Relaxed structures: TeSe5

Films of TeSe5 with (100) faces were cut to different thicknesses. Each has the bulk's composition, and bare surfaces. Indices refer to the conventional cell of the ordered crystal (C2). The in-plane lattice was held at the bulk's, and all atoms relaxed.

The (100) surface of TeSe5 (C2), 5.3 Å film, relaxed in PBEsol (GPAW):
6
Lattice="4.0574 0 0 0 7.0719 0 0 0 16.6325" pbc="T T F"
Se 1.562 2.485 6.804
Se 3.245 5.828 6.796
Te 1.478 0.066 8.316
Se 3.109 3.602 8.316
Se 3.245 1.375 9.836
Se 1.562 4.719 9.828

The (100) surface of TeSe5 (C2), 10.5 Å film, relaxed in PBEsol (GPAW):
12
Lattice="4.0574 0 0 0 7.0719 0 0 0 21.896" pbc="T T F"
Se 3.845 6.427 6.21
Se 1.119 2.073 7.203
Te 1.849 6.737 7.962
Se 2.468 3.54 8.477
Se 3.798 0.74 9.798
Se 1.122 4.393 10.28
Se 3.151 6.395 11.616
Se 1.769 2.976 12.098
Se 0.44 0.177 13.419
Te 3.877 4.051 13.934
Se 3.148 1.644 14.693
Se 1.816 4.361 15.686

The (100) surface of TeSe5 (C2), 15.8 Å film, relaxed in PBEsol (GPAW):
18
Lattice="4.0574 0 0 0 7.0719 0 0 0 27.1595" pbc="T T F"
Se 3.658 6.294 6.411
Se 1.437 2.179 7.052
Te 1.362 6.836 8.136
Se 2.882 3.356 8.442
Se 3.598 0.842 10.025
Se 1.44 4.389 10.106
Se 1.414 2.645 11.847
Se 3.499 6.252 11.827
Se 0.892 0.115 13.58
Te 3.128 3.651 13.58
Se 3.499 1.05 15.332
Se 1.414 4.656 15.312
Se 1.44 2.912 17.054
Se 3.598 6.46 17.134
Se 2.882 3.945 18.718
Te 1.362 0.466 19.023
Se 1.437 5.123 20.107
Se 3.658 1.008 20.749

The (100) surface of TeSe5 (C2), 21.1 Å film, relaxed in PBEsol (GPAW):
24
Lattice="4.0574 0 0 0 7.0719 0 0 0 32.423" pbc="T T F"
Se 3.661 6.275 6.423
Se 1.461 2.171 7.05
Te 1.363 6.829 8.144
Se 2.913 3.333 8.445
Se 3.599 0.832 10.035
Se 1.466 4.38 10.1
Se 3.507 6.218 11.827
Se 1.436 2.638 11.854
Se 0.904 0.078 13.561
Te 3.155 3.612 13.598
Se 3.497 1.009 15.287
Se 1.442 4.566 15.385
Se 3.471 6.321 17.038
Se 1.468 2.806 17.136
Te 1.126 0.203 18.825
Se 2.933 3.737 18.862
Se 3.464 1.177 20.569
Se 1.478 4.669 20.596
Se 3.495 6.506 22.323
Se 1.57 2.983 22.388
Se 0.884 0.482 23.978
Te 3.391 4.058 24.279
Se 3.489 1.644 25.373
Se 1.632 4.612 26
